Relaxed structures from a DFT study of Ga on Mg's site in MgO (Fm-3m)

They can include metastable forms and reference structures, such as a clean host or a free molecule. Learned potentials proposed many of the starting structures, and made any amorphous part.

A periodic cell (GaMg38O39, charge +1), relaxed in r2SCAN:
78
Lattice="-6.306 4.204 6.306 -6.306 -6.306 4.204 6.306 4.204 6.306" pbc="T T T"
O 0.002 -0.001 2.033
O -2.097 -2.1 2.093
Mg -2.116 -0.002 2.113
Mg -4.186 -4.189 4.2
O -4.21 -2.107 4.2
Mg -2.102 -2.104 4.2
Mg -4.202 -0.002 4.199
O -2.093 -0.002 4.195
Mg 0.002 -0.003 4.221
O -4.207 2.103 4.203
Mg -2.101 2.1 4.199
O 0.001 2.09 4.195
Mg 2.103 2.101 4.199
Mg -6.306 -4.191 6.316
O -4.208 -4.21 6.297
O -6.305 -2.114 6.295
Mg -4.203 -2.104 6.302
O -2.094 -2.103 6.305
Mg -6.305 -0.021 6.303
O -4.209 0.001 6.301
Mg -2.101 -0.002 6.301
O 0.002 -0.008 6.31
Mg -4.186 2.084 6.3
O -2.104 2.107 6.301
Mg 0.001 2.102 6.302
O 2.107 2.107 6.302
O -6.304 2.161 6.302
O -4.268 4.202 6.302
Mg -2.081 4.202 6.303
O 4.267 4.202 6.302
O -8.41 -2.105 8.411
Mg -6.305 -2.103 8.403
O -4.199 -2.104 8.411
Mg -2.117 -2.104 8.388
Mg -8.408 -0.002 8.404
O -6.306 0.003 8.395
Mg -4.204 -0.001 8.403
O -2.098 -0.007 8.407
Mg 0 0.014 8.388
Mg -6.305 2.086 8.419
O -4.207 2.105 8.399
Mg -2.101 2.1 8.403
O 0.001 2.096 8.414
Mg 2.103 2.099 8.404
Mg -4.186 4.202 8.421
O -2.104 4.203 8.398
Mg 0.002 4.202 8.402
O 2.108 4.201 8.397
O -6.306 -2.103 10.505
Mg -4.227 -2.103 10.506
O 0.002 -0.066 10.504
O -8.41 -0.009 10.505
Mg -6.304 -0.002 10.508
O -4.198 -0.008 10.504
Mg -2.116 0.015 10.505
O -6.306 2.107 10.496
Mg -4.204 2.1 10.505
O -2.095 2.098 10.506
Mg 0.001 2.12 10.506
O -4.209 4.202 10.504
Mg -2.102 4.204 10.506
O 0.001 4.211 10.512
O -2.097 6.308 10.51
Mg 0.001 6.289 10.491
Mg -8.408 -0.002 12.608
O -6.306 0.007 12.613
Mg -4.203 -0.003 12.607
O -2.097 -0.006 12.603
Mg -6.305 2.099 12.586
O -4.209 2.101 12.611
Mg -2.101 2.1 12.608
Mg -4.202 4.202 12.609
O -2.094 4.206 12.607
Mg -2.117 6.289 12.607
Ga -0.001 8.405 12.606
Mg -4.185 2.099 14.694
O -4.208 4.197 14.714
O -6.304 2.1 14.77

A periodic cell (GaMg38O39, charge -1), relaxed in r2SCAN:
78
Lattice="-6.306 4.204 6.306 -6.306 -6.306 4.204 6.306 4.204 6.306" pbc="T T T"
O -2.114 -2.103 2.095
Mg -2.105 0 2.091
O -0.007 -0.002 2.309
Mg -4.217 -4.212 4.197
O -4.194 -2.087 4.194
Mg -2.111 -2.095 4.192
Mg -4.21 0.005 4.208
O -2.127 0.004 4.217
O -4.211 2.103 4.201
Mg -2.106 2.1 4.204
O -0.007 2.119 4.219
Mg 2.091 2.1 4.205
Mg -0.01 0.008 4.259
Mg -6.314 -4.217 6.293
O -4.21 -4.209 6.3
O -6.315 -2.102 6.311
Mg -4.21 -2.111 6.294
O -2.128 -2.109 6.284
Mg -6.315 -0.063 6.313
O -4.197 -0.02 6.308
Mg -2.113 -0.01 6.309
O -0.008 0.007 6.298
O -6.313 1.886 6.303
Mg -4.215 2.106 6.304
O -2.091 2.081 6.306
Mg -0.007 2.092 6.309
O 2.076 2.08 6.306
O -3.996 4.202 6.302
O -0.009 4.202 6.301
O -8.398 -2.109 8.384
Mg -6.314 -2.111 8.395
O -4.23 -2.109 8.384
Mg -2.106 -2.106 8.409
Mg -8.411 -0.007 8.403
O -6.312 -0.021 8.423
Mg -4.215 -0.007 8.404
O -2.11 -0.003 8.406
Mg -0.007 -0.009 8.415
Mg -6.316 2.108 8.393
O -4.212 2.101 8.401
Mg -2.107 2.106 8.404
O -0.009 2.119 8.384
Mg 2.088 2.106 8.403
Mg -4.214 4.204 8.398
O -2.09 4.207 8.422
Mg -0.006 4.209 8.411
O 2.077 4.207 8.424
Mg -8.353 -2.104 10.505
Mg -4.274 -2.104 10.505
O -2.325 -2.103 10.506
Ga -0.007 -2.105 10.505
O -8.398 0.018 10.502
Mg -6.314 0.006 10.499
O -4.231 0.019 10.501
Mg -2.107 -0.008 10.504
O -0.008 0.212 10.505
O -6.312 2.091 10.508
Mg -4.208 2.109 10.499
O -2.124 2.118 10.499
Mg -0.007 2.16 10.495
O -4.198 4.209 10.524
Mg -2.114 4.21 10.514
O -0.009 4.199 10.496
O -2.11 6.308 10.508
Mg -0.008 6.314 10.514
Mg -6.316 2.09 12.547
Mg -8.411 -0.001 12.603
O -6.313 -0.021 12.588
Mg -4.215 -0.002 12.601
O -2.11 -0.005 12.607
O -4.198 2.095 12.59
Mg -2.115 2.093 12.599
Mg -4.21 4.194 12.615
O -2.127 4.185 12.614
Mg -2.105 6.31 12.61
O -6.314 2.101 14.496
Mg -4.216 2.098 14.716
O -4.209 4.201 14.713

A periodic cell (GaMg38O39, atomic moments summing to 0.9 μB), relaxed in r2SCAN:
78
Lattice="-6.306 4.204 6.306 -6.306 -6.306 4.204 6.306 4.204 6.306" pbc="T T T"
O -2.107 -2.103 2.095
Mg -2.12 -0.002 2.105
O -0.008 -0.002 2.18
Mg -4.202 -4.198 4.199
O -4.21 -2.098 4.197
Mg -2.114 -2.1 4.198
Mg -4.209 0 4.203
O -2.113 0.001 4.205
Mg -0.007 0.003 4.229
O -4.213 2.103 4.201
Mg -2.108 2.1 4.202
O -0.008 2.107 4.207
Mg 2.093 2.1 4.202
Mg -6.315 -4.199 6.309
O -4.214 -4.208 6.301
O -6.314 -2.104 6.303
Mg -4.21 -2.105 6.298
O -2.113 -2.107 6.296
Mg -6.315 -0.032 6.307
O -4.209 -0.007 6.304
Mg -2.112 -0.006 6.303
O -0.008 -0.002 6.301
O -6.314 2.015 6.302
Mg -4.202 2.092 6.302
O -2.103 2.094 6.304
Mg -0.008 2.097 6.303
O 2.086 2.094 6.304
O -8.408 -2.106 8.398
Mg -6.314 -2.105 8.4
O -4.219 -2.106 8.398
Mg -2.12 -2.103 8.396
Mg -8.416 -0.005 8.404
O -6.315 -0.009 8.41
Mg -4.215 -0.005 8.404
O -2.11 -0.002 8.406
Mg -0.009 0.006 8.397
Mg -6.312 2.092 8.41
O -4.211 2.101 8.402
Mg -2.107 2.103 8.403
O -0.006 2.107 8.397
Mg 2.094 2.103 8.403
Mg -4.202 4.202 8.411
O -2.103 4.205 8.409
Mg -0.008 4.204 8.407
O 2.086 4.205 8.409
O -10.434 -2.104 10.506
Mg -8.385 -2.104 10.506
O -6.313 -2.104 10.506
Mg -4.241 -2.104 10.505
O -2.193 -2.104 10.506
Ga -0.007 -2.104 10.505
O -8.407 0.004 10.503
Mg -6.313 0.001 10.504
O -4.219 0.004 10.504
Mg -2.119 0.006 10.505
O -0.007 0.083 10.505
O -6.316 2.1 10.506
Mg -4.211 2.104 10.504
O -2.115 2.106 10.503
Mg -0.01 2.13 10.5
O -4.208 4.205 10.511
Mg -2.111 4.203 10.509
O -0.007 4.202 10.505
O -2.109 6.307 10.507
Mg -0.008 6.298 10.498
Mg -8.415 -0.002 12.605
O -6.314 -0.009 12.601
Mg -4.214 -0.002 12.605
O -2.109 -0.004 12.607
Mg -6.314 2.095 12.577
O -4.208 2.098 12.602
Mg -2.112 2.099 12.604
Mg -4.21 4.198 12.609
O -2.114 4.197 12.611
Mg -2.12 6.296 12.608
O -6.314 2.1 14.626
Mg -4.202 2.1 14.702
O -4.214 4.201 14.712

A periodic cell (GaMg79O80, charge +1), relaxed in r2SCAN:
160
Lattice="-4.204 8.408 8.408 -8.408 8.408 -4.204 -4.204 -8.408 8.408" pbc="T T T"
O -8.407 8.408 -2.173
O -4.204 4.204 -2.102
Mg -8.408 6.289 -2.085
O -6.312 6.311 -2.109
Ga 0 0 0
O -4.198 2.093 0
Mg -2.119 2.118 0
Mg -8.408 4.202 0.002
O -6.307 4.204 -0.002
Mg -4.206 4.206 0
O -8.407 6.315 -0.006
Mg -6.303 6.303 0.002
O -10.499 8.408 -0.006
Mg -8.408 8.408 0.025
Mg -6.306 0 2.102
O -4.196 0 2.092
Mg -2.118 0 2.119
O -10.516 2.096 2.108
Mg -8.406 2.104 2.099
O -6.306 2.101 2.102
Mg -4.207 2.104 2.104
O -2.096 2.096 2.096
Mg -10.508 4.207 2.1
O -8.409 4.204 2.103
Mg -6.306 4.204 2.102
O -4.203 4.204 2.101
O -10.509 6.305 2.102
Mg -8.408 6.305 2.105
O -6.306 6.307 2.102
Mg -10.51 8.408 2.107
O -8.406 8.408 2.107
Mg -6.306 8.408 2.102
O -10.509 10.51 2.102
Mg -8.408 10.511 2.105
Mg -10.508 12.609 2.1
O -2.102 -4.204 4.204
Mg -6.302 -2.103 4.204
O -4.2 -2.102 4.203
Mg -2.103 -2.104 4.207
O -10.58 0 4.203
Mg -8.383 0 4.203
O -6.301 0 4.201
Mg -4.204 0 4.206
Mg -10.493 2.118 4.204
O -8.414 2.093 4.203
Mg -6.302 2.103 4.204
O -4.2 2.102 4.203
Mg -2.103 2.104 4.207
O -10.519 4.197 4.204
Mg -8.406 4.206 4.204
O -6.305 4.204 4.205
Mg -4.204 4.202 4.201
O -2.102 4.204 4.204
Mg -10.51 6.309 4.205
O -8.407 6.306 4.207
Mg -6.309 6.303 4.201
O -4.205 6.315 4.21
O -10.508 8.408 4.208
Mg -8.411 8.408 4.204
O -6.297 8.408 4.212
Mg -10.51 10.507 4.205
O -8.407 10.51 4.207
O -10.519 12.619 4.204
Mg -6.307 -4.201 6.304
O -4.203 -4.211 6.315
Mg -8.405 -2.104 6.307
O -6.306 -2.103 6.305
Mg -4.203 -2.099 6.305
Mg -10.492 0 6.322
O -8.413 0 6.295
Mg -6.301 0 6.305
O -4.2 0 6.304
Mg -12.612 2.118 6.323
O -10.516 2.096 6.3
Mg -8.405 2.104 6.307
O -6.306 2.102 6.305
Mg -4.203 2.099 6.305
O -12.613 4.197 6.297
Mg -10.508 4.207 6.308
O -8.408 4.204 6.306
Mg -6.307 4.201 6.303
O -4.203 4.211 6.315
Mg -12.613 6.309 6.306
O -10.51 6.305 6.307
Mg -8.411 6.304 6.305
O -6.3 6.311 6.312
Mg -4.204 6.29 6.289
O -12.616 8.408 6.308
Mg -10.515 8.408 6.306
O -8.402 8.408 6.316
Mg -6.323 8.408 6.29
Mg -12.613 10.507 6.306
O -10.51 10.51 6.307
Mg -8.411 10.512 6.305
O -12.613 12.619 6.297
Mg -10.508 12.609 6.308
O -4.204 -6.377 8.408
O -6.297 -4.211 8.407
Mg -4.204 -4.179 8.408
O -8.409 -2.102 8.404
Mg -6.306 -2.099 8.407
O -4.204 -2.099 8.408
O -10.519 0 8.4
Mg -8.405 0 8.407
O -6.308 0 8.404
Mg -4.204 0 8.408
O -12.611 2.093 8.402
Mg -10.507 2.104 8.41
O -8.409 2.102 8.404
Mg -6.306 2.099 8.407
O -4.204 2.099 8.408
Mg -12.612 4.206 8.41
O -10.511 4.204 8.406
Mg -8.41 4.202 8.408
O -6.297 4.211 8.407
Mg -4.204 4.178 8.408
O -12.616 6.306 8.408
Mg -10.514 6.305 8.408
O -8.402 6.315 8.409
Mg -6.323 6.29 8.408
O -4.204 6.376 8.408
Mg -12.613 8.408 8.405
O -10.516 8.408 8.41
Mg -8.434 8.408 8.408
O -6.236 8.408 8.408
O -12.615 10.51 8.408
Mg -10.514 10.511 8.408
Mg -6.308 -4.201 10.511
Mg -8.408 -2.103 10.506
O -6.307 -2.103 10.51
O -8.41 0 10.504
Mg -6.306 0 10.505
O -10.51 2.101 10.51
Mg -8.408 2.103 10.506
O -6.307 2.102 10.509
O -12.613 4.204 10.511
Mg -10.51 4.204 10.51
O -8.407 4.204 10.509
Mg -6.308 4.201 10.511
O -14.72 6.311 10.516
Mg -12.61 6.303 10.507
O -10.51 6.307 10.51
Mg -8.411 6.303 10.512
O -6.3 6.312 10.504
Mg -14.698 8.408 10.492
O -12.62 8.408 10.519
Mg -6.305 -2.104 12.609
Mg -8.408 0 12.586
O -6.317 0 12.617
Mg -10.513 2.104 12.609
O -8.409 2.093 12.618
Mg -6.305 2.104 12.609
Mg -12.61 4.202 12.611
O -10.509 4.204 12.613
Mg -8.408 4.206 12.61
Mg -14.697 6.289 12.612
O -12.618 6.315 12.611
O -10.504 2.096 14.72
Mg -8.408 2.118 14.697
O -8.408 0 14.784

A periodic cell (GaMg79O80, charge -1), relaxed in r2SCAN:
160
Lattice="-4.204 8.408 8.408 -8.408 8.408 -4.204 -4.204 -8.408 8.408" pbc="T T T"
O -4.204 4.204 -2.102
Mg -8.409 6.311 -2.108
O -6.306 6.305 -2.101
O -8.411 8.408 -1.894
Ga 0 0 0
O -4.229 2.122 -0.003
Mg -2.097 2.097 -0.001
Mg -8.411 4.203 0.004
O -6.309 4.208 0.001
Mg -4.208 4.206 -0.003
Mg -10.507 6.309 0
O -8.411 6.286 0.025
Mg -6.314 6.31 0
Mg -10.507 10.507 0
Mg -8.412 8.408 0.06
Mg -6.306 0 2.102
O -4.229 0 2.118
Mg -2.098 0 2.094
O -10.509 2.103 2.102
Mg -8.408 2.098 2.11
O -6.306 2.105 2.102
Mg -4.204 2.099 2.094
O -2.103 2.103 2.102
Mg -10.514 4.205 2.106
O -8.407 4.2 2.105
Mg -6.306 4.204 2.102
O -4.205 4.2 2.099
O -10.511 6.309 2.106
Mg -8.408 6.296 2.108
O -6.306 6.304 2.102
Mg -10.519 8.408 2.105
O -8.414 8.408 2.112
Mg -6.306 8.408 2.102
O -10.511 10.507 2.106
Mg -8.408 10.52 2.108
Mg -10.514 12.612 2.106
O -2.102 -4.204 4.204
Mg -6.3 -2.112 4.204
O -4.205 -2.101 4.199
O -10.302 0 4.206
Mg -8.348 0 4.208
O -6.297 0 4.21
Mg -4.205 0 4.201
O -2.126 0 4.227
Mg -10.515 2.097 4.205
O -8.383 2.122 4.207
Mg -6.3 2.112 4.204
O -4.205 2.101 4.199
O -10.49 4.229 4.205
Mg -8.404 4.206 4.207
O -6.303 4.208 4.204
Mg -4.201 4.203 4.2
O -2.102 4.204 4.204
Mg -10.501 6.31 4.205
O -8.402 6.307 4.204
Mg -6.298 6.31 4.204
O -4.201 6.287 4.179
O -10.513 8.408 4.198
Mg -8.405 8.408 4.203
O -6.322 8.408 4.18
Mg -10.5 10.506 4.205
O -8.402 10.509 4.203
O -10.49 12.587 4.205
Mg -6.302 -4.203 6.31
O -4.203 -4.179 6.286
Mg -8.408 -2.099 6.303
O -6.302 -2.099 6.307
Mg -4.203 -2.098 6.296
Mg -10.518 0 6.302
O -8.385 0 6.33
Mg -6.303 0 6.315
O -4.21 0 6.31
Mg -12.613 2.097 6.301
O -10.51 2.103 6.307
Mg -8.408 2.099 6.303
O -6.302 2.099 6.307
Mg -4.203 2.098 6.297
O -12.613 4.229 6.326
Mg -10.514 4.205 6.302
O -8.408 4.204 6.306
Mg -6.302 4.204 6.31
O -4.203 4.179 6.286
Mg -12.613 6.31 6.316
O -10.514 6.309 6.305
Mg -8.408 6.309 6.309
O -6.306 6.305 6.305
Mg -4.203 6.311 6.312
O -12.606 8.408 6.303
Mg -10.513 8.408 6.297
O -8.431 8.408 6.283
Mg -6.298 8.408 6.31
Mg -12.613 10.506 6.316
O -10.514 10.507 6.305
Mg -8.408 10.507 6.309
O -12.613 12.587 6.326
Mg -10.514 12.612 6.302
O -4.204 -6.098 8.408
O -6.326 -4.179 8.408
Mg -4.204 -4.143 8.408
O -8.414 -2.101 8.409
Mg -6.316 -2.098 8.407
O -4.204 -2.087 8.408
O -10.494 0 8.433
Mg -8.411 0 8.409
O -6.303 0 8.414
Mg -4.204 0 8.408
O -12.615 2.122 8.433
Mg -10.518 2.098 8.408
O -8.414 2.101 8.409
Mg -6.316 2.098 8.407
O -4.204 2.088 8.408
Mg -4.204 4.143 8.408
Mg -12.615 4.206 8.412
O -10.513 4.2 8.409
Mg -8.412 4.203 8.405
O -6.326 4.179 8.408
O -4.204 6.098 8.408
O -12.611 6.307 8.414
Mg -10.516 6.296 8.408
O -8.433 6.287 8.405
Mg -6.301 6.311 8.408
O -14.69 8.408 8.385
Mg -12.611 8.408 8.411
O -10.519 8.408 8.402
Mg -8.468 8.408 8.404
O -6.514 8.408 8.406
O -12.611 10.509 8.414
Mg -10.516 10.52 8.408
Mg -6.302 -4.203 10.506
Mg -8.408 -2.112 10.504
O -6.305 -2.099 10.506
O -8.402 0 10.501
Mg -6.297 0 10.507
O -10.51 2.105 10.51
Mg -8.408 2.112 10.504
O -6.305 2.099 10.506
O -12.611 4.208 10.513
Mg -10.51 4.204 10.51
O -8.409 4.208 10.507
Mg -6.302 4.204 10.506
O -14.713 6.305 10.51
Mg -12.612 6.31 10.518
O -10.51 6.304 10.51
Mg -8.408 6.31 10.502
O -6.307 6.305 10.51
Mg -14.718 8.408 10.518
O -12.587 8.408 10.494
Mg -6.309 -2.099 12.612
Mg -8.404 0 12.552
Mg -10.502 2.098 12.612
O -8.405 2.122 12.587
Mg -6.309 2.099 12.612
Mg -12.608 4.203 12.616
O -10.507 4.2 12.612
Mg -8.405 4.206 12.608
Mg -14.719 6.311 12.613
O -12.587 6.286 12.615
O -8.405 0 14.506
O -10.51 2.103 14.713
Mg -8.407 2.097 14.72

A periodic cell (GaMg38O39, charge +1), relaxed in HSE06:
78
Lattice="-6.306 4.204 6.306 -6.306 -6.306 4.204 6.306 4.204 6.306" pbc="T T T"
O 0.002 -0.003 2.019
O -2.098 -2.101 2.094
Mg -2.115 -0.002 2.111
Mg -4.187 -4.191 4.2
O -4.211 -2.108 4.201
Mg -2.102 -2.105 4.199
Mg -4.202 -0.001 4.199
O -2.093 -0.003 4.195
Mg 0.001 -0.002 4.219
O -4.206 2.103 4.202
Mg -2.102 2.1 4.199
O 0.001 2.089 4.196
Mg 2.103 2.1 4.2
Mg -6.305 -4.194 6.317
O -4.207 -4.209 6.298
O -6.305 -2.114 6.295
Mg -4.202 -2.104 6.302
O -2.093 -2.103 6.306
Mg -6.305 -0.021 6.302
O -4.21 0.003 6.3
Mg -2.102 -0.001 6.302
O 0.001 -0.008 6.311
Mg -4.188 2.086 6.301
O -2.105 2.108 6.302
Mg 0.002 2.101 6.303
O 2.108 2.108 6.302
O -6.304 2.177 6.301
Mg -2.083 4.202 6.302
O -8.411 -2.105 8.411
Mg -6.304 -2.105 8.404
O -4.197 -2.104 8.411
Mg -2.115 -2.104 8.39
Mg -8.409 -0.002 8.403
O -6.306 0.002 8.393
Mg -4.204 -0.002 8.403
O -2.099 -0.005 8.407
Mg 0 0.014 8.391
Mg -6.305 2.085 8.416
O -4.206 2.103 8.4
Mg -2.101 2.1 8.404
O 0.001 2.097 8.415
Mg 2.103 2.1 8.404
Mg -4.188 4.202 8.418
O -2.105 4.203 8.396
Mg 0.002 4.204 8.402
O 2.109 4.203 8.396
O -10.589 -2.104 10.506
O -6.307 -2.104 10.505
Mg -4.225 -2.104 10.506
O -2.024 -2.104 10.505
O 0.002 -0.081 10.506
O -8.411 -0.009 10.505
Mg -6.304 -0.003 10.505
O -4.197 -0.009 10.505
Mg -2.115 0.012 10.505
O -6.306 2.107 10.495
Mg -4.202 2.1 10.505
O -2.094 2.096 10.507
Mg 0.001 2.12 10.506
O -4.21 4.201 10.502
Mg -2.102 4.203 10.505
O 0.001 4.212 10.512
O -2.098 6.308 10.509
Mg 0.001 6.292 10.491
Mg -8.408 -0.002 12.608
O -6.306 0.009 12.612
Mg -4.203 -0.002 12.607
O -2.098 -0.005 12.604
Mg -6.305 2.1 12.587
O -4.21 2.101 12.612
Mg -2.101 2.1 12.608
Mg -4.201 4.203 12.609
O -2.093 4.207 12.607
Mg -2.115 6.29 12.607
Ga -0.001 8.405 12.607
Mg -4.187 2.1 14.696
O -4.207 4.198 14.713
O -6.304 2.101 14.786

A periodic cell (GaMg38O39, charge -1), relaxed in HSE06:
78
Lattice="-6.306 4.204 6.306 -6.306 -6.306 4.204 6.306 4.204 6.306" pbc="T T T"
O -2.112 -2.101 2.095
Mg -2.109 0.001 2.094
O -0.008 0 2.297
Mg -4.213 -4.209 4.197
O -4.194 -2.087 4.192
Mg -2.112 -2.095 4.195
Mg -4.21 0.003 4.209
O -2.128 0.005 4.216
O -4.211 2.103 4.202
Mg -2.105 2.1 4.206
O -0.008 2.122 4.217
Mg 2.089 2.1 4.205
Mg -0.008 0.01 4.253
Mg -6.314 -4.211 6.295
O -4.211 -4.209 6.299
O -6.314 -2.098 6.311
Mg -4.21 -2.109 6.293
O -2.127 -2.111 6.285
Mg -6.314 -0.056 6.313
O -4.195 -0.018 6.309
Mg -2.113 -0.011 6.306
O -0.008 0.007 6.295
O -6.314 1.898 6.305
Mg -4.212 2.104 6.305
O -2.091 2.079 6.307
Mg -0.008 2.091 6.306
O 2.076 2.08 6.307
Mg 2.037 4.202 6.301
O 3.992 4.202 6.302
O -8.398 -2.109 8.383
Mg -6.314 -2.108 8.395
O -4.23 -2.109 8.384
Mg -2.109 -2.107 8.408
Mg -8.411 -0.008 8.404
O -6.313 -0.019 8.426
Mg -4.216 -0.008 8.403
O -2.11 -0.005 8.407
Mg -0.007 -0.008 8.409
Mg -6.315 2.107 8.398
O -4.212 2.103 8.401
Mg -2.106 2.106 8.404
O -0.009 2.117 8.381
Mg 2.089 2.106 8.403
Mg -4.212 4.205 8.4
O -2.091 4.207 8.424
Mg -0.007 4.207 8.412
O 2.076 4.207 8.424
O -10.315 -2.104 10.506
Mg -8.359 -2.104 10.506
O -6.314 -2.104 10.506
Ga -0.008 -2.104 10.506
O -8.398 0.019 10.5
Mg -6.314 0.007 10.501
O -4.231 0.019 10.5
Mg -2.109 -0.006 10.503
O -0.008 0.2 10.503
O -6.313 2.092 10.512
Mg -4.208 2.11 10.501
O -2.126 2.117 10.498
Mg -0.007 2.155 10.495
O -4.195 4.209 10.522
Mg -2.113 4.207 10.515
O -0.008 4.196 10.496
O -2.111 6.307 10.508
Mg -0.008 6.31 10.512
Mg -8.411 -0.002 12.602
O -6.314 -0.024 12.591
Mg -4.217 -0.002 12.601
O -2.111 -0.005 12.605
Mg -6.314 2.089 12.554
O -4.195 2.093 12.591
Mg -2.113 2.095 12.598
Mg -4.209 4.193 12.612
O -2.127 4.185 12.615
Mg -2.109 6.307 12.611
O -6.314 2.099 14.51
Mg -4.212 2.097 14.713
O -4.211 4.2 14.712

A periodic cell (GaMg38O39, net moment 1 μB), relaxed in HSE06:
78
Lattice="-6.306 4.204 6.306 -6.306 -6.306 4.204 6.306 4.204 6.306" pbc="T T T"
O -2.112 -2.099 2.094
Mg -2.121 0 2.11
O -0.007 0.001 2.164
Mg -4.201 -4.193 4.198
O -4.202 -2.096 4.196
Mg -2.107 -2.1 4.197
Mg -4.214 0.001 4.204
O -2.118 0.001 4.207
Mg -0.009 0.003 4.219
O -4.213 2.103 4.204
Mg -2.107 2.101 4.201
O -0.008 2.108 4.205
Mg 2.091 2.101 4.2
Mg -6.313 -4.191 6.31
O -4.212 -4.209 6.297
O -6.315 -2.096 6.304
Mg -4.213 -2.107 6.298
O -2.117 -2.107 6.294
Mg -6.313 -0.021 6.306
O -4.205 -0.01 6.305
Mg -2.109 -0.006 6.304
O -0.008 0 6.294
O -6.314 2.032 6.305
Mg -4.199 2.087 6.303
O -2.103 2.094 6.303
Mg -0.007 2.099 6.301
O 2.088 2.093 6.302
O 4.123 4.202 6.302
Ga 6.297 4.202 6.302
O -8.409 -2.104 8.397
Mg -6.314 -2.104 8.402
O -4.219 -2.104 8.397
Mg -2.122 -2.106 8.392
Mg -8.411 -0.003 8.405
O -6.312 -0.007 8.411
Mg -4.212 -0.003 8.405
O -2.106 -0.007 8.407
Mg -0.006 0.007 8.389
Mg -6.317 2.091 8.418
O -4.216 2.105 8.4
Mg -2.111 2.1 8.403
O -0.011 2.106 8.396
Mg 2.088 2.101 8.402
Mg -4.199 4.204 8.416
O -2.103 4.202 8.41
Mg -0.007 4.202 8.405
O 2.088 4.203 8.411
O -10.447 -2.104 10.505
Mg -8.39 -2.104 10.505
O -6.315 -2.104 10.506
Mg -4.24 -2.104 10.506
O -8.411 0.005 10.504
Mg -6.316 0 10.506
O -4.22 0.005 10.504
Mg -2.124 0.011 10.504
O -0.01 0.066 10.502
O -6.311 2.098 10.514
Mg -4.209 2.104 10.502
O -2.113 2.108 10.503
Mg -0.005 2.119 10.5
O -4.206 4.205 10.513
Mg -2.111 4.205 10.509
O -0.009 4.194 10.503
O -2.109 6.308 10.51
Mg -0.008 6.289 10.497
Mg -8.412 -0.003 12.606
O -6.313 -0.009 12.602
Mg -4.214 -0.003 12.606
O -2.108 -0.005 12.603
Mg -6.314 2.095 12.588
O -4.206 2.097 12.599
Mg -2.11 2.097 12.604
Mg -4.212 4.198 12.61
O -2.116 4.194 12.61
Mg -2.121 6.292 12.609
O -6.314 2.097 14.643
Mg -4.2 2.098 14.697
O -4.211 4.197 14.713

A periodic cell (GaMg38O39, charge +1), relaxed in DD-RSH-CAM:
78
Lattice="-6.306 4.204 6.306 -6.306 -6.306 4.204 6.306 4.204 6.306" pbc="T T T"
O 0.003 -0.003 2.009
O -2.098 -2.101 2.095
Mg -2.113 -0.002 2.11
Mg -4.188 -4.192 4.2
O -4.212 -2.109 4.201
Mg -2.102 -2.104 4.199
Mg -4.202 -0.001 4.199
O -2.092 -0.003 4.194
Mg 0.002 -0.002 4.222
O -4.206 2.102 4.201
Mg -2.102 2.1 4.199
O 0.001 2.088 4.196
Mg 2.104 2.1 4.199
Mg -6.306 -4.195 6.316
O -4.207 -4.209 6.299
O -6.305 -2.117 6.295
Mg -4.202 -2.105 6.302
O -2.093 -2.102 6.307
Mg -6.304 -0.025 6.302
O -4.211 0.004 6.3
Mg -2.102 -0.001 6.302
O 0.002 -0.008 6.314
Mg -4.188 2.087 6.301
O -2.106 2.108 6.302
Mg 0.002 2.102 6.303
O 2.11 2.108 6.302
O -6.304 2.185 6.301
Mg -2.081 4.202 6.302
O -8.412 -2.104 8.412
Mg -6.304 -2.105 8.404
O -4.196 -2.104 8.412
Mg -2.114 -2.104 8.391
Mg -8.409 -0.002 8.403
O -6.307 0.003 8.393
Mg -4.204 -0.002 8.403
O -2.099 -0.005 8.406
Mg 0 0.013 8.393
Mg -6.305 2.086 8.414
O -4.206 2.103 8.4
Mg -2.101 2.1 8.404
O 0.001 2.096 8.416
Mg 2.103 2.099 8.404
Mg -4.188 4.202 8.417
O -2.106 4.203 8.396
Mg 0.002 4.204 8.402
O 2.11 4.202 8.396
O -10.6 -2.104 10.506
O -6.307 -2.104 10.505
Mg -4.228 -2.104 10.506
O -2.016 -2.104 10.506
O 0.003 -0.09 10.507
O -8.411 -0.01 10.505
Mg -6.304 -0.003 10.506
O -4.196 -0.01 10.504
Mg -2.113 0.011 10.505
O -6.306 2.107 10.492
Mg -4.203 2.1 10.505
O -2.093 2.095 10.507
Mg 0.001 2.123 10.506
O -4.211 4.201 10.501
Mg -2.102 4.203 10.505
O 0.002 4.215 10.512
O -2.098 6.307 10.508
Mg 0.001 6.294 10.492
Mg -8.408 -0.001 12.607
O -6.306 0.01 12.613
Mg -4.203 -0.002 12.607
O -2.099 -0.005 12.604
Mg -6.305 2.1 12.584
O -4.211 2.101 12.613
Mg -2.101 2.099 12.608
Mg -4.201 4.203 12.609
O -2.092 4.208 12.606
Mg -2.114 6.291 12.607
Ga -0.002 8.405 12.606
Mg -4.188 2.1 14.697
O -4.207 4.199 14.713
O -6.303 2.102 14.795
